Relaxed structures: CaCo2Zn9

Biaxial strain was applied to CaCo2Zn9 in the (0001) plane. Positive strain is tensile. Indices refer to the conventional cell of the ordered crystal (P6/mmm). The atoms and the rest of the lattice relaxed, so that the only stress is the imposed one.

CaCo2Zn9 (P6/mmm), -1.2% biaxial strain in the (0001) plane, relaxed in PBEsol (VASP):
{"group": "P6/mmm", "cell": {"a": 8.234, "c": 2.967}, "sites": [["Ca", "1a", 0, 0, 0], ["Co", "2c", "1/3", "2/3", 0], ["Zn", "3f", 0, 0.5, 0], ["Zn", "6m", 0.1912, 0.3825, 0.5]]}

CaCo2Zn9 (P6/mmm), -2.4% biaxial strain in the (0001) plane, relaxed in PBEsol (VASP):
{"group": "P6/mmm", "cell": {"a": 8.134, "c": 3.04}, "sites": [["Ca", "1a", 0, 0, 0], ["Co", "2c", "1/3", "2/3", 0], ["Zn", "3f", 0, 0.5, 0], ["Zn", "6m", 0.1917, 0.3834, 0.5]]}

CaCo2Zn9 (P6/mmm), -3.6% biaxial strain in the (0001) plane, relaxed in PBEsol (VASP):
{"group": "P6/mmm", "cell": {"a": 8.034, "c": 3.144}, "sites": [["Ca", "1a", 0, 0, 0], ["Co", "2c", "1/3", "2/3", 0], ["Zn", "3f", 0, 0.5, 0], ["Zn", "6m", 0.1931, 0.3862, 0.5]]}

CaCo2Zn9 (P6/mmm), -3.6% biaxial strain in the (0001) plane, other dimensions held, relaxed in PBEsol (VASP):
{"group": "P6/mmm", "cell": {"a": 8.034, "c": 2.911}, "sites": [["Ca", "1a", 0, 0, 0], ["Co", "2c", "1/3", "2/3", 0], ["Zn", "3f", 0, 0.5, 0], ["Zn", "6m", 0.1891, 0.3783, 0.5]]}
